Tetragonal Pb3Sc2O5F2 from first principles

This crystal was derived from Ba3In2O5Cl2 (I4/mmm) by replacing Cl by F, then replacing Ba by Pb, then replacing In by Sc.

We optimised the atoms and lattice with plane-wave PBEsol, keeping the symmetry. We then ran the hybrid HSE06 on the result. For comparison we relaxed it with the machine-learned potential SevenNet-l3i5.

Computing times, on virtual CPUs of a shared Intel Xeon (Granite Rapids) server
Method | k-points | One run
PBEsol | 8×8×8 | 1.7 min on 1 CPU
r2SCAN | 8×8×8 | 98 s on 1 CPU
HSE06 | 5×5×5 | 4.5 min on 2 CPUs
SevenNet-l3i5 | n/a | under 1 s on 1 CPU
One run is the wall time to compute the 12-atom cell from scratch, at fixed geometry with those k-points, plus any analysis of its bands, orbitals and charges, which differs between methods.

A machine-learned potential finds that this structure, once disturbed, distorts and gains at least 38 meV per atom. The HSE06 k-mesh misses a band edge, which was reached by a step of 0.22 eV along the PBEsol bands. Spin-orbit coupling is left out of the properties listed below, though the crystal holds Pb.

The crystal is tetragonal (I4/mmm). Its primitive cell in extended XYZ format, in Å:
12
Lattice="0 -4.0879 0 -4.0879 0 0 2.0439 -2.0439 -10.6191" pbc="T T T"
O -2.044 -4.088 -8.41
O -2.044 -4.088 -2.209
O 0 -2.044 -2.209
O 0 0 0
O 0 -2.044 -8.41
F -2.044 -2.044 -6.421
F 0 -4.088 -4.198
Sc 0 -4.088 -2.008
Sc -2.044 -2.044 -8.611
Pb 0 -4.088 -6.949
Pb -2.044 -2.044 0
Pb -2.044 -2.044 -3.67

Sc has 1 F at 2.19 and 5 O at 2.01 to 2.05 Å.

Property | PBEsol | HSE06 | SevenNet-l3i5
Band gap (eV) | 2.36 | 3.43 | n/a
Formation energy (eV/atom) | −2.419 | n/a | −2.404
Volume per atom (Å³) | 14.79 | n/a | 15.60
Bulk modulus (GPa) | n/a | n/a | 74
Highest TO phonon at Γ (cm⁻¹) | 675 | n/a | 633

In PBEsol the gap is nearly direct; the valence edge is mainly O p; the conduction edge is mainly Pb p.

At 0 K, PBEsol finds it unstable, with imaginary vibration at the zone centre (down to 106i cm⁻¹).